Relaxed structures: Sr2PtCd3Ga4

In Sr2PtCd3Ga4, a fraction x of the Ga atoms was replaced by Al. Every composition used one cell of 20 atoms with 8 of these sites, and the atoms and the lattice relaxed.

Sr2PtCd3Ga4 (P-4m2), relaxed in r2SCAN (doubtful: the k-mesh, or the interpolation on it, may be too coarse):
{"group": "P-4m2", "cell": {"a": 4.581, "c": 10.855}, "sites": [["Cd", "1b", 0.5, 0.5, 0], ["Cd", "2g", 0, 0.5, 0.3623], ["Ga", "1c", 0.5, 0.5, 0.5], ["Ga", "1d", 0, 0, 0.5], ["Ga", "2g", 0, 0.5, 0.1157], ["Pt", "1a", 0, 0, 0], ["Sr", "2g", 0, 0.5, 0.7563]]}

Sr2PtCd3Ga4 (P-4m2), relaxed in PBEsol (doubtful: the k-mesh, or the interpolation on it, may be too coarse):
{"group": "P-4m2", "cell": {"a": 4.526, "c": 10.83}, "sites": [["Cd", "1b", 0.5, 0.5, 0], ["Cd", "2g", 0, 0.5, 0.3612], ["Ga", "1c", 0.5, 0.5, 0.5], ["Ga", "1d", 0, 0, 0.5], ["Ga", "2g", 0, 0.5, 0.1172], ["Pt", "1a", 0, 0, 0], ["Sr", "2g", 0, 0.5, 0.7578]]}

Sr2PtCd3Ga4 (P-4m2), relaxed in HSE06 (doubtful: the k-mesh, or the interpolation on it, may be too coarse):
{"group": "P-4m2", "cell": {"a": 4.611, "c": 10.911}, "sites": [["Cd", "1b", 0.5, 0.5, 0], ["Cd", "2g", 0, 0.5, 0.361], ["Ga", "1c", 0.5, 0.5, 0.5], ["Ga", "1d", 0, 0, 0.5], ["Ga", "2g", 0, 0.5, 0.1141], ["Pt", "1a", 0, 0, 0], ["Sr", "2g", 0, 0.5, 0.7566]]}

Sr4Pt2Cd6AlGa7 (I-42m), unstable to distortion according to a learned potential, relaxed in PBEsol:
{"group": "I-42m", "cell": {"a": 6.326, "c": 22.082}, "sites": [["Al", "2a", 0, 0, 0], ["Cd", "4e", 0, 0, 0.2496], ["Cd", "8i", 0.2496, 0.2496, 0.4293], ["Ga", "2b", 0, 0, 0.5], ["Ga", "4c", 0, 0.5, 0], ["Ga", "8i", 0.2495, 0.2495, 0.3094], ["Pt", "4d", 0, 0.5, 0.25], ["Sr", "8i", 0.2493, 0.2493, 0.6306]]}

Sr4Pt2Cd6AlGa7 (I-42m), unstable to distortion according to a learned potential, relaxed in HSE06:
{"group": "I-42m", "cell": {"a": 6.439, "c": 22.261}, "sites": [["Al", "2a", 0, 0, 0], ["Cd", "4e", 0, 0, 0.2496], ["Cd", "8i", 0.25, 0.25, 0.4291], ["Ga", "2b", 0, 0, 0.5], ["Ga", "4c", 0, 0.5, 0], ["Ga", "8i", 0.2495, 0.2495, 0.3078], ["Pt", "4d", 0, 0.5, 0.25], ["Sr", "8i", 0.2493, 0.2493, 0.6305]]}

Sr4Pt2Cd6Al5Ga3 (Fmm2), relaxed in PBEsol:
{"group": "Fmm2", "cell": {"a": 8.91, "b": 8.969, "c": 22.296}, "sites": [["Al", "4a", 0, 0, 0.796], ["Al", "8b", 0.25, 0.25, 0.1926], ["Al", "8d", 0.2268, 0, 0.9992], ["Cd", "4a", 0, 0, 0.4418], ["Cd", "4a", 0, 0, 0.9161], ["Cd", "8b", 0.25, 0.25, 0.0712], ["Cd", "8d", 0.226, 0, 0.2508], ["Ga", "4a", 0, 0, 0.3221], ["Ga", "8c", 0, 0.2278, 0.9987], ["Pt", "8c", 0, 0.2443, 0.2495], ["Sr", "4a", 0, 0, 0.1276], ["Sr", "4a", 0, 0, 0.6327], ["Sr", "8b", 0.25, 0.25, 0.3697]]}

Sr4Pt2Cd6Al5Ga3 (Fmm2), relaxed in HSE06:
{"group": "Fmm2", "cell": {"a": 9.062, "b": 9.104, "c": 22.516}, "sites": [["Al", "4a", 0, 0, 0.7917], ["Al", "8b", 0.25, 0.25, 0.1946], ["Al", "8d", 0.2186, 0, 0.9986], ["Cd", "4a", 0, 0, 0.4458], ["Cd", "4a", 0, 0, 0.9123], ["Cd", "8b", 0.25, 0.25, 0.0712], ["Cd", "8d", 0.2208, 0, 0.2515], ["Ga", "4a", 0, 0, 0.3238], ["Ga", "8c", 0, 0.2205, 0.9981], ["Pt", "8c", 0, 0.2465, 0.2487], ["Sr", "4a", 0, 0, 0.1281], ["Sr", "4a", 0, 0, 0.6342], ["Sr", "8b", 0.25, 0.25, 0.3694]]}

Sr4Pt2Cd6Al7Ga (I-42m), relaxed in PBEsol (doubtful: the k-mesh, or the interpolation on it, may be too coarse):
{"group": "I-42m", "cell": {"a": 6.336, "c": 22.219}, "sites": [["Al", "2a", 0, 0, 0], ["Al", "4c", 0, 0.5, 0], ["Al", "8i", 0.2499, 0.2499, 0.6925], ["Cd", "4d", 0, 0.5, 0.25], ["Cd", "8i", 0.2499, 0.2499, 0.5716], ["Ga", "2b", 0, 0, 0.5], ["Pt", "4e", 0, 0, 0.2499], ["Sr", "8i", 0.2492, 0.2492, 0.3706]]}

Sr4Pt2Cd6Al7Ga (I-42m), relaxed in HSE06 (doubtful: the k-mesh, or the interpolation on it, may be too coarse):
{"group": "I-42m", "cell": {"a": 6.419, "c": 22.443}, "sites": [["Al", "2a", 0, 0, 0], ["Al", "4c", 0, 0.5, 0], ["Al", "8i", 0.2499, 0.2499, 0.6939], ["Cd", "4d", 0, 0.5, 0.25], ["Cd", "8i", 0.2499, 0.2499, 0.0719], ["Ga", "2b", 0, 0, 0.5], ["Pt", "4e", 0, 0, 0.2499], ["Sr", "8i", 0.2493, 0.2493, 0.3706]]}

Sr2PtCd3Al4 (P-4m2), relaxed in r2SCAN (doubtful: the k-mesh, or the interpolation on it, may be too coarse):
{"group": "P-4m2", "cell": {"a": 4.523, "c": 11.192}, "sites": [["Al", "1c", 0.5, 0.5, 0.5], ["Al", "1d", 0, 0, 0.5], ["Al", "2g", 0, 0.5, 0.1131], ["Cd", "1b", 0.5, 0.5, 0], ["Cd", "2g", 0, 0.5, 0.357], ["Pt", "1a", 0, 0, 0], ["Sr", "2g", 0, 0.5, 0.7594]]}

Sr2PtCd3Al4 (P-4m2), relaxed in PBEsol (doubtful: the k-mesh, or the interpolation on it, may be too coarse):
{"group": "P-4m2", "cell": {"a": 4.479, "c": 11.123}, "sites": [["Al", "1c", 0.5, 0.5, 0.5], ["Al", "1d", 0, 0, 0.5], ["Al", "2g", 0, 0.5, 0.1151], ["Cd", "1b", 0.5, 0.5, 0], ["Cd", "2g", 0, 0.5, 0.3567], ["Pt", "1a", 0, 0, 0], ["Sr", "2g", 0, 0.5, 0.7593]]}

Sr2PtCd3Al4 (P-4m2), relaxed in HSE06 (doubtful: the k-mesh, or the interpolation on it, may be too coarse):
{"group": "P-4m2", "cell": {"a": 4.537, "c": 11.23}, "sites": [["Al", "1c", 0.5, 0.5, 0.5], ["Al", "1d", 0, 0, 0.5], ["Al", "2g", 0, 0.5, 0.1122], ["Cd", "1b", 0.5, 0.5, 0], ["Cd", "2g", 0, 0.5, 0.3562], ["Pt", "1a", 0, 0, 0], ["Sr", "2g", 0, 0.5, 0.7592]]}
